Relaxed structures: Pd2Ge

In Pd2Ge, one Pd atom in 18 (11-fold site) was replaced by Ga, Sb or Bi. All runs used one cell of 27 atoms, in which the atoms and the lattice relaxed.

Pd2Ge (P31m), relaxed in r2SCAN:
{"group": "P31m", "cell": {"a": 6.666, "c": 3.52}, "sites": [["Ge", "1a", 0, 0, 0.0002], ["Ge", "2b", "1/3", "2/3", 0.4993], ["Pd", "3c", 0, 0.2669, 0.5002], ["Pd", "3c", 0, 0.6067, 0.0002]]}

Pd2Ge (P31m), relaxed in HSE06:
{"group": "P31m", "cell": {"a": 6.674, "c": 3.48}, "sites": [["Ge", "1a", 0, 0, 0.9998], ["Ge", "2b", "1/3", "2/3", 0.5007], ["Pd", "3c", 0, 0.3936, 0.9997], ["Pd", "3c", 0, 0.733, 0.4999]]}

Ga substituting for Pd (11-fold site) in Pd2Ge (P31m), 1 in 18, relaxed in r2SCAN:
27
Lattice="3.3945 -5.8794 -3.3806 -6.8356 -0.0323 -3.3715 3.4457 5.9037 -3.3715" pbc="T T T"
Pd -0.947 1.641 -8.576
Pd -0.842 -1.596 -8.522
Pd 1.803 -0.069 -8.522
Pd -2.059 3.567 -6.86
Pd -2.031 -3.583 -6.787
Pd 1.322 -2.29 -6.763
Ge 0.027 -0.048 -6.757
Pd 4.118 -0.033 -6.787
Pd -2.56 -0.13 -6.746
Pd 1.392 2.152 -6.746
Pd -4.941 -0.092 -5.172
Pd -0.942 1.631 -5.152
Pd 2.55 4.233 -5.172
Ge -0.139 -4.003 -5.123
Ge 3.537 -1.881 -5.123
Ge -3.403 1.944 -5.114
Ge 0.018 3.919 -5.114
Ge -3.25 -2.009 -4.92
Pd -0.783 -1.604 -4.881
Pd 1.781 -0.124 -4.881
Ge 3.365 1.81 -4.92
Pd 2.327 -4.031 -4.815
Pd -2.658 0.072 -3.37
Pd 1.266 2.338 -3.37
Ga 1.279 -2.215 -3.241
Ge -0.166 0.287 -3.248
Ge 0 0 -0.11

Ga substituting for Pd (11-fold site) in Pd2Ge (P31m), 1 in 18, relaxed in PBEsol:
27
Lattice="3.4318 -5.944 -3.2513 -6.8757 -0.0124 -3.2427 3.4485 5.9484 -3.2427" pbc="T T T"
Pd -0.862 -1.629 -8.224
Pd 1.842 -0.069 -8.224
Pd -0.97 1.681 -8.219
Pd -2.095 3.628 -6.608
Pd -2.077 -3.607 -6.533
Pd 1.319 -2.285 -6.532
Pd -2.553 -0.132 -6.483
Ge 0.022 -0.038 -6.509
Pd 4.162 -0.005 -6.533
Pd 1.391 2.145 -6.483
Ge -0.125 -4.039 -4.953
Ge 3.56 -1.911 -4.953
Pd -0.969 1.679 -4.957
Pd -4.92 -0.066 -4.942
Ge -3.428 1.978 -4.901
Ge 0.001 3.958 -4.901
Pd 2.518 4.228 -4.942
Pd 2.333 -4.041 -4.666
Ge -3.253 -2.016 -4.723
Pd -0.777 -1.648 -4.698
Pd 1.816 -0.151 -4.698
Ge 3.372 1.809 -4.723
Pd -2.623 0.056 -3.228
Pd 1.263 2.3 -3.228
Ga 1.288 -2.231 -3.089
Ge -0.147 0.254 -3.114
Ge -0.021 0.037 -0.119

Ga substituting for Pd (11-fold site) in Pd2Ge (P31m), 1 in 18, relaxed in HSE06:
27
Lattice="3.3915 -5.8742 -3.3558 -6.8317 -0.0312 -3.3508 3.4429 5.9009 -3.3508" pbc="T T T"
Pd -0.848 -1.592 -8.467
Pd 1.803 -0.062 -8.467
Pd -0.941 1.631 -8.501
Pd -2.058 3.564 -6.812
Pd -2.035 -3.569 -6.738
Pd 1.325 -2.294 -6.726
Pd -2.573 -0.128 -6.702
Ge 0.027 -0.047 -6.72
Pd 4.108 -0.022 -6.738
Pd 1.397 2.164 -6.702
Ge -0.139 -3.996 -5.094
Ge 3.53 -1.878 -5.094
Pd -4.947 -0.085 -5.128
Pd -0.937 1.622 -5.124
Ge -3.399 1.945 -5.08
Ge 0.015 3.916 -5.08
Pd 2.547 4.242 -5.128
Ge -3.247 -2.006 -4.88
Pd -0.786 -1.596 -4.863
Pd 1.775 -0.118 -4.863
Ge 3.361 1.81 -4.88
Pd 2.332 -4.039 -4.796
Pd -2.653 0.076 -3.347
Pd 1.261 2.335 -3.347
Ga 1.283 -2.223 -3.224
Ge -0.161 0.279 -3.234
Ge -0.002 0.004 -0.1

Sb substituting for Pd (11-fold site) in Pd2Ge (P31m), 1 in 18, relaxed in r2SCAN:
27
Lattice="3.3878 -5.8679 -3.5145 -6.7578 0.0152 -3.5227 3.3657 5.86 -3.5227" pbc="T T T"
Pd -0.844 -1.544 -8.877
Pd 1.759 -0.041 -8.877
Pd -0.881 1.526 -8.619
Pd 1.338 -2.318 -7.133
Pd -2.097 3.632 -7.12
Pd -2.111 -3.478 -7.027
Pd -2.629 -0.289 -6.968
Ge 0.065 -0.113 -7.011
Pd 4.068 0.089 -7.027
Pd 1.565 2.132 -6.968
Ge -0.104 -3.985 -5.482
Ge 3.503 -1.903 -5.482
Pd -0.94 1.628 -5.48
Ge -3.407 1.983 -5.36
Ge -0.014 3.942 -5.36
Pd 2.395 -4.148 -5.263
Pd -4.992 0.063 -5.329
Pd 2.442 4.355 -5.329
Pd -0.784 -1.602 -5.164
Pd 1.779 -0.122 -5.164
Ge -3.223 -2.021 -4.952
Ge 3.362 1.78 -4.952
Ge 3.324 -5.757 -3.553
Pd -2.665 0.081 -3.61
Pd 1.262 2.348 -3.61
Ge -0.161 0.28 -3.541
Sb 1.317 -2.282 -3.375

Sb substituting for Pd (11-fold site) in Pd2Ge (P31m), 1 in 18, relaxed in PBEsol:
27
Lattice="3.4034 -5.8949 -3.4015 -6.7784 0.0279 -3.4204 3.3651 5.8842 -3.4204" pbc="T T T"
Pd -0.849 -1.541 -8.634
Pd 1.759 -0.035 -8.634
Pd -0.891 1.544 -8.367
Pd -2.118 3.668 -6.95
Pd 1.324 -2.294 -6.906
Pd -2.139 -3.473 -6.828
Ge 0.055 -0.096 -6.784
Pd 4.077 0.116 -6.828
Pd -2.611 -0.293 -6.743
Pd 1.559 2.114 -6.743
Ge -0.11 -4.003 -5.325
Ge 3.522 -1.907 -5.325
Pd -0.971 1.682 -5.314
Pd -4.982 0.08 -5.178
Ge -3.429 2.015 -5.183
Ge -0.031 3.977 -5.183
Pd 2.422 4.354 -5.178
Pd 2.386 -4.134 -5.106
Pd -0.78 -1.632 -4.986
Pd 1.803 -0.14 -4.986
Ge -3.211 -2.038 -4.787
Ge 3.37 1.762 -4.787
Ge 3.332 -5.772 -3.467
Pd -2.651 0.081 -3.507
Pd 1.256 2.336 -3.507
Ge -0.159 0.275 -3.435
Sb 1.324 -2.293 -3.247

Sb substituting for Pd (11-fold site) in Pd2Ge (P31m), 1 in 18, relaxed in HSE06:
27
Lattice="3.4079 -5.9027 -3.4327 -6.7988 0.0204 -3.4501 3.3817 5.8981 -3.4501" pbc="T T T"
Pd -0.848 -1.55 -8.705
Pd 1.766 -0.041 -8.705
Pd -0.889 1.54 -8.471
Pd 1.335 -2.312 -6.965
Pd -2.109 3.653 -7.009
Pd -2.116 -3.49 -6.883
Ge 0.058 -0.101 -6.861
Pd 4.081 0.088 -6.883
Pd -2.63 -0.279 -6.823
Pd 1.557 2.138 -6.823
Ge -0.116 -4.009 -5.357
Ge 3.53 -1.903 -5.357
Pd -0.958 1.66 -5.356
Pd -5.008 0.079 -5.228
Ge -3.425 2.012 -5.235
Ge -0.03 3.972 -5.235
Pd 2.435 4.377 -5.228
Pd 2.394 -4.146 -5.122
Pd -0.782 -1.611 -5.035
Pd 1.786 -0.128 -5.035
Ge -3.215 -2.04 -4.836
Ge 3.374 1.764 -4.836
Ge 3.35 -5.803 -3.492
Pd -2.673 0.087 -3.528
Ge -0.171 0.296 -3.453
Pd 1.261 2.359 -3.528
Sb 1.32 -2.286 -3.272

Bi substituting for Pd (11-fold site) in Pd2Ge (P31m), 1 in 18, relaxed in r2SCAN:
27
Lattice="3.3794 -5.8533 -3.5711 -6.7322 0.0132 -3.5671 3.3547 5.8368 -3.5671" pbc="T T T"
Pd -0.845 -1.546 -9.003
Pd 1.761 -0.041 -9.003
Pd -0.865 1.499 -8.661
Pd 1.349 -2.337 -7.26
Pd -2.09 3.619 -7.194
Pd -2.155 -3.438 -7.114
Pd -2.667 -0.323 -7.066
Ge 0.085 -0.146 -7.119
Pd 4.055 0.147 -7.114
Pd 1.613 2.148 -7.066
Ge -0.1 -3.963 -5.613
Ge 3.483 -1.895 -5.613
Pd -0.917 1.589 -5.569
Pd 2.417 -4.186 -5.411
Ge -3.386 1.968 -5.442
Ge -0.011 3.917 -5.442
Pd -0.794 -1.587 -5.283
Pd 1.771 -0.106 -5.283
Pd -4.991 0.093 -5.349
Pd 2.415 4.369 -5.349
Ge -3.203 -2.019 -4.949
Ge 3.35 1.764 -4.949
Pd -2.645 0.087 -3.662
Pd 1.247 2.334 -3.662
Ge 3.295 -5.707 -3.587
Ge -0.129 0.224 -3.613
Bi 1.367 -2.368 -3.423

Bi substituting for Pd (11-fold site) in Pd2Ge (P31m), 1 in 18, relaxed in PBEsol:
27
Lattice="3.3768 -5.8487 -3.5004 -6.7189 0.0211 -3.5019 3.3412 5.8293 -3.5019" pbc="T T T"
Pd -0.846 -1.534 -8.846
Pd 1.751 -0.035 -8.846
Pd -0.868 1.503 -8.493
Pd 1.338 -2.318 -7.118
Pd -2.094 3.628 -7.074
Pd -2.168 -3.416 -6.991
Ge 0.079 -0.138 -6.974
Pd 4.042 0.17 -6.991
Pd -2.653 -0.332 -6.917
Pd 1.614 2.131 -6.917
Ge -0.102 -3.96 -5.521
Ge 3.48 -1.892 -5.521
Pd -0.928 1.608 -5.464
Pd 2.407 -4.17 -5.322
Ge -3.39 1.978 -5.328
Ge -0.018 3.925 -5.328
Pd -0.789 -1.6 -5.173
Pd 1.78 -0.117 -5.173
Pd -4.976 0.1 -5.249
Pd 2.401 4.359 -5.249
Ge -3.189 -2.024 -4.848
Ge 3.347 1.75 -4.848
Pd -2.63 0.082 -3.598
Pd 1.244 2.318 -3.598
Ge 3.283 -5.687 -3.526
Ge -0.123 0.213 -3.547
Bi 1.368 -2.369 -3.355

Bi substituting for Pd (11-fold site) in Pd2Ge (P31m), 1 in 18, relaxed in HSE06:
27
Lattice="3.3839 -5.861 -3.5288 -6.7395 0.0192 -3.5333 3.3531 5.8462 -3.5333" pbc="T T T"
Pd -0.849 -1.536 -8.921
Pd 1.755 -0.033 -8.921
Pd -0.866 1.499 -8.586
Pd 1.344 -2.327 -7.183
Pd -2.091 3.622 -7.133
Pd -2.153 -3.434 -7.047
Pd -2.671 -0.311 -6.99
Ge 0.08 -0.139 -7.044
Pd 4.05 0.148 -7.047
Pd 1.605 2.157 -6.99
Ge -0.108 -3.964 -5.559
Ge 3.487 -1.889 -5.559
Pd -0.922 1.597 -5.503
Pd 2.412 -4.178 -5.354
Ge -3.393 1.983 -5.382
Ge -0.021 3.93 -5.382
Pd -4.999 0.106 -5.301
Pd 2.407 4.382 -5.301
Pd -0.791 -1.585 -5.22
Pd 1.768 -0.108 -5.22
Ge -3.192 -2.03 -4.889
Ge 3.354 1.749 -4.889
Ge 3.299 -5.714 -3.556
Pd -2.65 0.086 -3.623
Ge -0.131 0.228 -3.57
Pd 1.251 2.338 -3.623
Bi 1.372 -2.376 -3.371
